Relaxed structures: B7N4P3

The amount of Si in B7N4P3 was varied, by putting it in place of one B atom (site 5 of 7) in cells of 28 and 14 atoms. In each cell the atoms and the lattice relaxed.

B7N4P3 (Imm2), relaxed in r2SCAN+rVV10:
{"group": "Imm2", "cell": {"a": 2.849, "b": 2.849, "c": 28.208}, "sites": [["B", "2b", 0, 0.5, 0.1328], ["B", "2b", 0, 0.5, 0.3035], ["B", "2b", 0, 0.5, 0.4245], ["B", "2b", 0, 0.5, 0.5718], ["B", "2b", 0, 0.5, 0.7181], ["B", "2b", 0, 0.5, 0.8641], ["B", "2b", 0, 0.5, 0.9852], ["N", "2a", 0, 0, 0.3342], ["N", "2a", 0, 0, 0.4545], ["N", "2a", 0, 0, 0.6023], ["N", "2a", 0, 0, 0.8943], ["P", "2a", 0, 0, 0.0285], ["P", "2a", 0, 0, 0.1761], ["P", "2a", 0, 0, 0.7602]]}

B7N4P3 (Imm2), relaxed in HSE06:
{"group": "Imm2", "cell": {"a": 2.837, "b": 2.837, "c": 28.172}, "sites": [["B", "2a", 0, 0, 0.1325], ["B", "2a", 0, 0, 0.3038], ["B", "2a", 0, 0, 0.4245], ["B", "2a", 0, 0, 0.5719], ["B", "2a", 0, 0, 0.7182], ["B", "2a", 0, 0, 0.8642], ["B", "2a", 0, 0, 0.9849], ["N", "2b", 0, 0.5, 0.3342], ["N", "2b", 0, 0.5, 0.4545], ["N", "2b", 0, 0.5, 0.6022], ["N", "2b", 0, 0.5, 0.8943], ["P", "2b", 0, 0.5, 0.0284], ["P", "2b", 0, 0.5, 0.176], ["P", "2b", 0, 0.5, 0.7603]]}

Si substituting for B (site 5 of 7) in B7N4P3 (Imm2), 7.14% Si, relaxed in r2SCAN:
28
Lattice="-2.8705 2.8744 0 -2.8681 -2.8721 0 -1.434 -1.436 14.4847" pbc="T T T"
B -2.868 -2.872 0.442
B -2.869 0.001 0.443
N -2.867 -1.437 1.31
N -2.871 1.44 1.31
B -4.303 -1.435 2.15
B -1.434 -1.436 2.15
N -4.299 0.002 3.004
N -1.44 0.001 3.004
B -2.869 0.001 3.845
B -2.868 -2.872 3.854
N -2.869 -1.462 4.701
N -2.87 1.464 4.701
B -4.303 -1.435 5.563
B -1.434 -1.436 5.563
P -4.191 0.002 6.788
P -1.547 0.001 6.788
Si -2.868 -2.872 8.175
B -2.869 0.001 8.169
P -5.738 -1.55 9.551
P -2.868 -1.319 9.551
B -4.303 -1.435 10.775
B -1.434 -1.436 10.775
N -4.276 -2.872 11.633
N -4.33 0.002 11.633
B -2.868 -2.872 12.502
B -2.869 0.001 12.498
P -5.738 -1.436 13.711
P -2.869 -1.434 13.711

Si substituting for B (site 5 of 7) in B7N4P3 (Imm2), 7.14% Si, relaxed in PBEsol:
28
Lattice="-2.8555 2.8587 0 -2.8534 -2.8567 0 -1.4267 -1.4283 14.4784" pbc="T T T"
B -2.853 -2.857 0.456
B -2.854 0.001 0.457
N -2.852 -1.429 1.312
N -2.856 1.432 1.312
B -4.281 -1.427 2.149
B -1.427 -1.428 2.149
N -4.277 0.001 3.001
N -1.431 0.001 3.001
B -2.853 -2.857 3.844
B -2.854 0.001 3.841
N -2.854 -1.453 4.692
N -2.855 1.456 4.692
B -4.281 -1.427 5.541
B -1.427 -1.428 5.541
P -4.165 0.002 6.774
P -1.544 0 6.774
Si -2.853 -2.857 8.171
B -2.854 0.001 8.161
P -5.709 -1.549 9.556
P -2.854 -1.305 9.556
B -4.281 -1.427 10.789
B -1.427 -1.428 10.789
N -4.254 -2.856 11.632
N -4.308 0.002 11.632
B -2.853 -2.857 12.493
B -2.854 0.001 12.483
P -5.708 -1.429 13.71
P -2.854 -1.425 13.71

Si substituting for B (site 5 of 7) in B7N4P3 (Imm2), 7.14% Si, relaxed in r2SCAN+rVV10:
28
Lattice="-2.8684 2.8719 0 -2.8638 -2.8673 0 -1.4319 -1.4336 14.4729" pbc="T T T"
B -2.864 -2.867 0.444
B -2.866 0.002 0.445
N -2.864 -1.434 1.311
N -2.869 1.439 1.311
B -4.298 -1.431 2.149
B -1.432 -1.434 2.148
N -4.294 0.003 3.002
N -1.438 0.001 3.002
B -2.864 -2.867 3.849
B -2.866 0.002 3.841
N -2.865 -1.458 4.695
N -2.867 1.463 4.695
B -4.298 -1.431 5.555
B -1.432 -1.434 5.555
P -4.187 0.004 6.78
P -1.545 0.001 6.78
Si -2.864 -2.867 8.168
B -2.866 0.002 8.16
P -5.731 -1.548 9.545
P -2.865 -1.315 9.545
B -4.298 -1.431 10.769
B -1.432 -1.434 10.769
N -4.27 -2.866 11.624
N -4.326 0.004 11.624
B -2.864 -2.867 12.492
B -2.866 0.002 12.488
P -5.731 -1.432 13.701
P -2.865 -1.431 13.701

Si substituting for B (site 5 of 7) in B7N4P3 (Imm2), 14.3% Si, relaxed in r2SCAN:
14
Lattice="0 -2.6662 -0.0002 -2.7161 0 0.0005 1.3616 -1.334 -17.8206" pbc="T T T"
B -1.369 -3.897 -17.171
N -1.369 -2.564 -16.302
B -0.01 -2.564 -15.416
N -0.01 -1.231 -14.546
B -1.368 -1.231 -13.654
N -1.368 -2.564 -12.78
B -0.01 -2.565 -11.907
P -0.009 -1.231 -10.413
Si -1.374 -2.563 -7.29
P -1.374 -2.563 -5.002
B -0.015 -2.563 -3.667
N -0.015 -1.23 -2.779
B -1.373 -1.23 -1.926
P -1.373 -2.563 -0.618

Si substituting for B (site 5 of 7) in B7N4P3 (Imm2), 14.3% Si, relaxed in r2SCAN+rVV10:
14
Lattice="0 -2.6627 -0.0002 -2.7122 0 0.0002 1.3573 -1.3321 -17.7073" pbc="T T T"
B -1.369 -3.892 -17.061
N -1.369 -2.561 -16.192
B -0.013 -2.561 -15.308
N -0.013 -1.229 -14.438
B -1.369 -1.23 -13.548
N -1.369 -2.561 -12.673
B -0.013 -2.561 -11.801
P -0.013 -1.23 -10.306
Si -1.371 -2.558 -7.293
P -1.371 -2.56 -5.004
B -0.014 -2.56 -3.669
N -0.014 -1.228 -2.781
B -1.37 -1.228 -1.93
P -1.37 -2.56 -0.621

Si substituting for B (site 5 of 7) in B7N4P3 (Imm2), 14.3% Si, relaxed in HSE06:
14
Lattice="0.0024 -2.6535 0 -2.7052 0.0024 -0.0001 1.3531 -1.3273 -17.6873" pbc="T T T"
B -1.364 -3.876 -17.048
N -1.365 -2.549 -16.178
B -0.013 -2.55 -15.307
N -0.014 -1.224 -14.428
B -1.367 -1.222 -13.553
N -1.365 -2.549 -12.667
B -0.013 -2.55 -11.816
P -0.014 -1.224 -10.293
Si -1.363 -2.55 -7.265
P -1.364 -2.55 -4.981
B -0.012 -2.551 -3.636
N -0.013 -1.224 -2.766
B -1.366 -1.223 -1.913
P -1.364 -2.55 -0.625
